Relaxed structures: Sc4AgCu2Ga

Films of Sc4AgCu2Ga with (10-10) faces were cut to different thicknesses. Each has the bulk's composition, and bare surfaces. Indices refer to the conventional cell of the ordered crystal (R-3m). On the cubic axes of the simpler crystal in which Ga and Ag aren't told apart, (10-10) is of the type {211}. The in-plane lattice was held at the bulk's, and all atoms relaxed.

Sc4AgCu2Ga (R-3m), relaxed in PBEsol:
{"group": "R-3m", "cell": {"a": 4.64, "c": 22.805}, "sites": [["Ag", "3a", 0, 0, 0], ["Cu", "6c", 0, 0, 0.249], ["Ga", "3b", 0, 0, 0.5], ["Sc", "6c", 0, 0, 0.1263], ["Sc", "6c", 0, 0, 0.3762]]}

Sc4AgCu2Ga (R-3m), relaxed in r2SCAN+D3(BJ):
{"group": "R-3m", "cell": {"a": 4.648, "c": 22.845}, "sites": [["Ag", "3a", 0, 0, 0], ["Cu", "6c", 0, 0, 0.2497], ["Ga", "3b", 0, 0, 0.5], ["Sc", "6c", 0, 0, 0.1263], ["Sc", "6c", 0, 0, 0.3763]]}

The (10-10) surface of Sc4AgCu2Ga (R-3m), 4.0 Å film, relaxed in r2SCAN:
24
Lattice="23.0127 0 0 0 4.6812 0 0 0 15.6792" pbc="T T F"
Sc 16.12 2.341 6.388
Sc 4.569 2.341 6.468
Ag 7.71 2.341 6.537
Sc 10.694 2.341 6.458
Ga 18.983 2.341 6.553
Sc 21.742 2.341 6.735
Cu 1.841 2.341 6.995
Cu 13.448 2.341 7.048
Cu 9.478 0 7.416
Ga 3.835 0 7.84
Sc 6.67 0 7.75
Ag 15.342 0 7.84
Sc 18.332 0 7.767
Sc 1.001 0 7.929
Sc 12.351 0 7.912
Cu 21.205 0 8.263
Cu 17.236 2.341 8.631
Cu 5.83 2.341 8.684
Sc 8.942 2.341 8.944
Ga 11.701 2.341 9.126
Ag 22.973 2.341 9.142
Sc 3.102 2.341 9.211
Sc 19.99 2.341 9.221
Sc 14.564 2.341 9.291

The (10-10) surface of Sc4AgCu2Ga (R-3m), 4.0 Å film, relaxed in PBEsol:
24
Lattice="22.8051 0 0 0 4.6402 0 0 0 15.6792" pbc="T T F"
Sc 15.97 2.32 6.394
Sc 4.535 2.32 6.462
Sc 10.572 2.32 6.48
Ag 7.642 2.32 6.553
Ga 18.84 2.32 6.568
Sc 21.592 2.32 6.72
Cu 1.841 2.32 7.007
Cu 13.321 2.32 7.054
Cu 9.401 0 7.484
Sc 6.611 0 7.732
Ga 3.801 0 7.84
Ag 15.203 0 7.84
Sc 18.149 0 7.778
Sc 0.991 0 7.948
Sc 12.258 0 7.901
Cu 21.006 0 8.195
Cu 17.086 2.32 8.626
Cu 5.761 2.32 8.672
Sc 8.815 2.32 8.96
Ga 11.567 2.32 9.111
Ag 22.765 2.32 9.126
Sc 3.067 2.32 9.217
Sc 19.835 2.32 9.199
Sc 14.437 2.32 9.285

The (10-10) surface of Sc4AgCu2Ga (R-3m), 4.0 Å film, relaxed in r2SCAN+D3(BJ):
24
Lattice="22.8458 0 0 0 4.6482 0 0 0 15.6792" pbc="T T F"
Sc 4.531 2.324 6.447
Sc 10.624 2.324 6.446
Sc 16.003 2.324 6.369
Ag 7.658 2.324 6.512
Ga 18.858 2.324 6.536
Sc 21.604 2.324 6.734
Cu 1.828 2.324 7.002
Cu 13.356 2.324 7.054
Cu 9.423 0 7.419
Sc 6.625 0 7.734
Ga 3.808 0 7.84
Ag 15.231 0 7.84
Sc 18.201 0 7.765
Sc 0.99 0 7.945
Sc 12.26 0 7.914
Cu 21.038 0 8.26
Cu 17.105 2.324 8.625
Cu 5.787 2.324 8.677
Sc 8.857 2.324 8.945
Ga 11.603 2.324 9.143
Sc 3.084 2.324 9.232
Sc 19.837 2.324 9.233
Ag 22.804 2.324 9.167
Sc 14.459 2.324 9.31

The (10-10) surface of Sc4AgCu2Ga (R-3m), 5.4 Å film, relaxed in r2SCAN:
32
Lattice="23.0127 0 0 0 4.6812 0 0 0 17.0188" pbc="T T F"
Sc 4.676 2.341 6.642
Sc 10.534 2.341 6.63
Sc 16.314 2.341 6.616
Ag 7.661 2.341 6.705
Ga 19.174 2.341 6.686
Sc 21.925 2.341 6.735
Cu 1.895 2.341 6.949
Cu 13.425 2.341 6.91
Ga 3.662 0 7.624
Ag 15.174 0 7.621
Sc 0.873 0 7.739
Sc 12.354 0 7.733
Sc 18.228 0 7.675
Sc 6.593 0 7.796
Cu 9.543 0 7.783
Cu 20.941 0 7.873
Cu 17.413 2.341 9.146
Cu 5.799 2.341 9.235
Sc 8.749 2.341 9.222
Sc 2.988 2.341 9.286
Sc 14.469 2.341 9.279
Sc 20.127 2.341 9.344
Ag 0.168 2.341 9.398
Ga 11.679 2.341 9.395
Cu 1.917 0 10.108
Cu 13.447 0 10.07
Ag 7.681 0 10.314
Sc 16.43 0 10.284
Ga 19.181 0 10.332
Sc 4.807 0 10.389
Sc 10.666 0 10.377
Sc 22.041 0 10.402

The (10-10) surface of Sc4AgCu2Ga (R-3m), 5.4 Å film, relaxed in PBEsol:
32
Lattice="22.8051 0 0 0 4.6402 0 0 0 17.0188" pbc="T T F"
Sc 4.652 2.32 6.64
Sc 10.436 2.32 6.632
Sc 16.163 2.32 6.64
Ag 7.6 2.32 6.723
Ga 19.02 2.32 6.715
Sc 21.752 2.32 6.739
Cu 13.297 2.32 6.928
Cu 1.901 2.32 6.965
Ga 3.625 0 7.633
Ag 15.008 0 7.627
Sc 18.022 0 7.688
Sc 0.852 0 7.753
Sc 6.526 0 7.801
Cu 9.444 0 7.806
Sc 12.217 0 7.75
Cu 20.715 0 7.845
Cu 5.759 2.32 9.212
Sc 8.677 2.32 9.218
Cu 17.294 2.32 9.174
Sc 2.986 2.32 9.269
Sc 14.351 2.32 9.265
Sc 19.986 2.32 9.331
Ag 0.195 2.32 9.392
Ga 11.579 2.32 9.386
Cu 1.906 0 10.091
Cu 13.303 0 10.054
Ag 7.603 0 10.296
Sc 16.256 0 10.279
Ga 18.989 0 10.304
Sc 4.767 0 10.387
Sc 10.551 0 10.379
Sc 21.846 0 10.378

The (10-10) surface of Sc4AgCu2Ga (R-3m), 5.4 Å film, relaxed in r2SCAN+D3(BJ):
32
Lattice="22.8458 0 0 0 4.6482 0 0 0 17.0188" pbc="T T F"
Sc 4.635 2.324 6.616
Sc 10.459 2.324 6.601
Sc 16.19 2.324 6.578
Ag 7.604 2.324 6.696
Ga 19.038 2.324 6.682
Sc 21.774 2.324 6.697
Cu 13.33 2.324 6.903
Cu 1.879 2.324 6.95
Ga 3.632 0 7.634
Ag 15.067 0 7.615
Sc 0.847 0 7.748
Sc 12.255 0 7.733
Sc 18.078 0 7.687
Sc 6.535 0 7.805
Cu 9.467 0 7.776
Cu 20.791 0 7.867
Cu 5.763 2.324 9.243
Sc 8.696 2.324 9.214
Cu 17.285 2.324 9.152
Sc 2.975 2.324 9.286
Sc 14.383 2.324 9.271
Sc 19.998 2.324 9.332
Ag 0.164 2.324 9.403
Ga 11.599 2.324 9.384
Cu 1.9 0 10.116
Cu 13.351 0 10.069
Ag 7.626 0 10.322
Sc 16.303 0 10.322
Ga 19.038 0 10.336
Sc 4.772 0 10.418
Sc 10.596 0 10.403
Sc 21.886 0 10.441

The (10-10) surface of Sc4AgCu2Ga (R-3m), 6.7 Å film, relaxed in r2SCAN:
40
Lattice="23.0127 0 0 0 4.6812 0 0 0 18.3584" pbc="T T F"
Ag 7.66 2.341 6.441
Sc 4.69 2.341 6.474
Sc 10.634 2.341 6.546
Sc 16.196 2.341 6.587
Ga 18.947 2.341 6.647
Sc 21.73 2.341 6.621
Cu 1.842 2.341 6.769
Cu 13.4 2.341 6.934
Ga 3.671 0 7.454
Sc 0.888 0 7.726
Sc 6.556 0 7.731
Cu 9.684 0 7.844
Sc 12.496 0 7.826
Sc 18.316 0 7.913
Ag 15.385 0 8.012
Cu 21.177 0 8.078
Sc 8.619 2.341 9.006
Sc 2.958 2.341 9.075
Cu 17.247 2.341 9.056
Ag 0 2.341 9.179
Ga 11.506 2.341 9.179
Cu 5.766 2.341 9.302
Sc 20.055 2.341 9.284
Sc 14.394 2.341 9.352
Cu 1.835 0 10.281
Ag 7.627 0 10.347
Sc 4.697 0 10.446
Sc 10.517 0 10.532
Cu 13.329 0 10.514
Sc 16.457 0 10.627
Sc 22.125 0 10.633
Ga 19.342 0 10.904
Cu 9.613 2.341 11.424
Cu 21.17 2.341 11.589
Sc 1.282 2.341 11.737
Ga 4.065 2.341 11.712
Sc 6.817 2.341 11.771
Sc 12.379 2.341 11.812
Ag 15.353 2.341 11.917
Sc 18.323 2.341 11.885

The (10-10) surface of Sc4AgCu2Ga (R-3m), 6.7 Å film, relaxed in PBEsol:
40
Lattice="22.8051 0 0 0 4.6402 0 0 0 18.3584" pbc="T T F"
Sc 4.651 2.32 6.528
Ag 7.586 2.32 6.499
Sc 10.519 2.32 6.568
Sc 16.06 2.32 6.59
Ga 18.813 2.32 6.617
Sc 21.585 2.32 6.619
Cu 1.841 2.32 6.818
Cu 13.282 2.32 6.94
Ga 3.64 0 7.524
Sc 0.883 0 7.752
Sc 6.497 0 7.776
Sc 12.366 0 7.827
Cu 9.597 0 7.878
Sc 18.136 0 7.89
Ag 15.23 0 7.982
Cu 20.966 0 8.064
Sc 8.543 2.32 9.029
Cu 17.103 2.32 9.049
Sc 2.924 2.32 9.117
Ag 0 2.32 9.179
Ga 11.403 2.32 9.179
Sc 19.881 2.32 9.242
Cu 5.702 2.32 9.309
Sc 14.262 2.32 9.329
Cu 1.84 0 10.294
Ag 7.575 0 10.377
Sc 4.669 0 10.468
Sc 10.439 0 10.531
Cu 13.208 0 10.48
Sc 16.308 0 10.582
Sc 21.923 0 10.606
Ga 19.165 0 10.834
Cu 9.523 2.32 11.418
Cu 20.964 2.32 11.54
Sc 1.22 2.32 11.739
Ga 3.992 2.32 11.741
Sc 6.745 2.32 11.769
Sc 12.286 2.32 11.791
Sc 18.154 2.32 11.831
Ag 15.22 2.32 11.86

The (10-10) surface of Sc4AgCu2Ga (R-3m), 6.7 Å film, relaxed in r2SCAN+D3(BJ):
40
Lattice="22.8458 0 0 0 4.6482 0 0 0 18.3584" pbc="T T F"
Ag 7.613 2.324 6.437
Sc 4.656 2.324 6.455
Sc 10.563 2.324 6.536
Sc 16.073 2.324 6.567
Ga 18.82 2.324 6.638
Sc 21.588 2.324 6.61
Cu 1.834 2.324 6.768
Cu 13.31 2.324 6.933
Ga 3.647 0 7.459
Sc 0.881 0 7.725
Sc 6.512 0 7.729
Cu 9.611 0 7.842
Sc 12.405 0 7.825
Sc 18.18 0 7.911
Ag 15.278 0 8.011
Cu 21.017 0 8.078
Sc 8.556 2.324 9.003
Cu 17.107 2.324 9.044
Sc 2.941 2.324 9.077
Ag 0 2.324 9.179
Ga 11.423 2.324 9.179
Cu 5.739 2.324 9.314
Sc 19.905 2.324 9.281
Sc 14.29 2.324 9.355
Cu 1.829 0 10.281
Ag 7.568 0 10.347
Sc 4.666 0 10.448
Sc 10.441 0 10.533
Cu 13.235 0 10.516
Sc 16.334 0 10.63
Sc 21.965 0 10.633
Ga 19.199 0 10.899
Cu 9.536 2.324 11.425
Cu 21.012 2.324 11.59
Sc 1.258 2.324 11.748
Ga 4.026 2.324 11.72
Sc 6.772 2.324 11.792
Sc 12.283 2.324 11.822
Ag 15.232 2.324 11.922
Sc 18.19 2.324 11.904
